Y2TaNbO8 (C222)

This crystal was modelled from YNbO4 (I-4m2; itself made from ZrO2 by substitution) by replacing 50% of the Nb by Ta in an ordered pattern.

Method
PBEsol: plane-wave DFT (Quantum ESPRESSO), gave the structure
HSE06@PBE: hybrid DFT (GPAW), at the PBEsol geometry
MACE-MPA-0+D3(BJ): machine-learned potential, relaxed for itself
r2SCAN: meta-GGA DFT (VASP), at the PBEsol geometry

Computing times, on virtual CPUs of a shared server
Method | k-points | One run
PBEsol (Quantum ESPRESSO) | 5×5×5 | 2.9 min on 8 CPUs
r2SCAN (VASP) | 5×5×5 | not given
HSE06@PBE (GPAW) | 3×3×3 | not given
MACE-MPA-0+D3(BJ) | n/a | under 1 s on 1 CPU
One run is the wall time to compute the 12-atom cell from scratch, at fixed geometry with those k-points, plus any analysis of its bands, orbitals and charges, which differs between methods.

A machine-learned potential finds that this structure, once disturbed, distorts and gains at least 6 meV per atom.

Structure
{"space_group": "C222 (No. 21)", "abc_angstrom": [5.633, 10.97, 5.633], "angles": [90, 90, 90], "sites": [["O", "4g", 0, 0.1785, 0], ["O", "4h", 0, 0.3218, 0.5], ["O", "8l", 0.2496, 0.0255, 0.7504], ["Y", "4k", 0.25, 0.75, 0.2499], ["Ta", "2a", 0, 0, 0], ["Nb", "2c", 0, 0.5, 0.5]]}

Y has 6 O at 2.14 to 2.46 Å; Ta has 6 O at 1.96 to 2.01 Å; Nb has 6 O at 1.96 to 2.01 Å.

Properties
Method | Band gap (eV) | Formation energy (eV/atom) | Volume per atom (Å³)
PBEsol | 2.22 | −3.205 | 14.51
HSE06@PBE | 4.11 | n/a | n/a
MACE-MPA-0+D3(BJ) | n/a | −3.279 | 15.05
r2SCAN | 2.63 | n/a | n/a

In PBEsol the gap is direct in this ordered cell; the valence edge is mainly O p; the conduction edge is mainly Nb d and Ta d.

Stability
At 0 K, MACE-MPA-0+D3(BJ) finds it unstable, with imaginary vibration at the zone centre (down to 79i cm⁻¹).